Relaxed structures: CsKSn2O3

In CsKSn2O3, every K atom was replaced by Na, Rb or Ag. Each began in the structure of CsKSn2O3, and the atoms and the lattice relaxed within its symmetry.

CsNaSn2O3 (C2), relaxed in PBEsol:
{"group": "C2", "cell": {"a": 12.635, "b": 8.319, "c": 8.837, "beta": 134.0}, "sites": [["Cs", "4c", 0.0037, 0.974, 0.732], ["Na", "4c", 0.0036, 0.4824, 0.3206], ["O", "2a", 0, 0.1477, 0], ["O", "2b", 0, 0.2411, 0.5], ["O", "4c", 0.1873, 0.5261, 0.689], ["O", "4c", 0.1996, 0.2961, 0.4386], ["Sn", "4c", 0.2055, 0.2465, 0.2153], ["Sn", "4c", 0.2243, 0.2804, 0.6942]]}

CsRbSn2O3 (C2), relaxed in PBEsol:
{"group": "C2", "cell": {"a": 12.39, "b": 8.783, "c": 8.765, "beta": 134.84}, "sites": [["Cs", "4c", 0.0039, 0.5033, 0.2579], ["O", "2a", 0, 0.2444, 0], ["O", "2b", 0, 0.2461, 0.5], ["O", "4c", 0.2456, 0.9985, 0.7444], ["O", "4c", 0.2487, 0.7523, 0.0008], ["Rb", "4c", 0.0041, 0.0028, 0.7504], ["Sn", "4c", 0.2336, 0.2651, 0.2162], ["Sn", "4c", 0.2338, 0.2326, 0.7481]]}

CsAgSn2O3 (C2), relaxed in PBEsol:
{"group": "C2", "cell": {"a": 11.573, "b": 9.004, "c": 8.225, "beta": 132.76}, "sites": [["Ag", "4c", 0.0052, 0.5884, 0.6923], ["Cs", "4c", 0.0011, 0.9845, 0.263], ["O", "2a", 0, 0.1924, 0], ["O", "2b", 0, 0.2243, 0.5], ["O", "4c", 0.2087, 0.5063, 0.7454], ["O", "4c", 0.2126, 0.7078, 0.4514], ["Sn", "4c", 0.232, 0.2704, 0.7407], ["Sn", "4c", 0.2332, 0.2342, 0.2445]]}

CsRbSn2O3 (C2), held on the lattice of CsKSn2O3, relaxed in r2SCAN:
{"group": "C2", "cell": {"a": 12.366, "b": 8.77, "c": 8.737, "beta": 134.75}, "sites": [["Cs", "4c", 0.0053, 0.5054, 0.2613], ["O", "2a", 0, 0.2484, 0], ["O", "2b", 0, 0.2413, 0.5], ["O", "4c", 0.2463, 0.9989, 0.749], ["O", "4c", 0.2471, 0.2517, 0.9956], ["Rb", "4c", 0.0024, 0.0009, 0.7506], ["Sn", "4c", 0.2326, 0.2662, 0.2151], ["Sn", "4c", 0.2328, 0.2321, 0.7479]]}

CsRbSn2O3 (C2), held on the lattice of CsKSn2O3, relaxed in PBEsol:
{"group": "C2", "cell": {"a": 12.245, "b": 8.685, "c": 8.643, "beta": 134.7}, "sites": [["Cs", "4c", 0.003, 0.5034, 0.2569], ["O", "2a", 0, 0.2411, 0], ["O", "2b", 0, 0.2485, 0.5], ["O", "4c", 0.2452, 0.9985, 0.7402], ["O", "4c", 0.2452, 0.7532, 0.9975], ["Rb", "4c", 0.0039, 0.0022, 0.7507], ["Sn", "4c", 0.2356, 0.2629, 0.2209], ["Sn", "4c", 0.2357, 0.2349, 0.747]]}
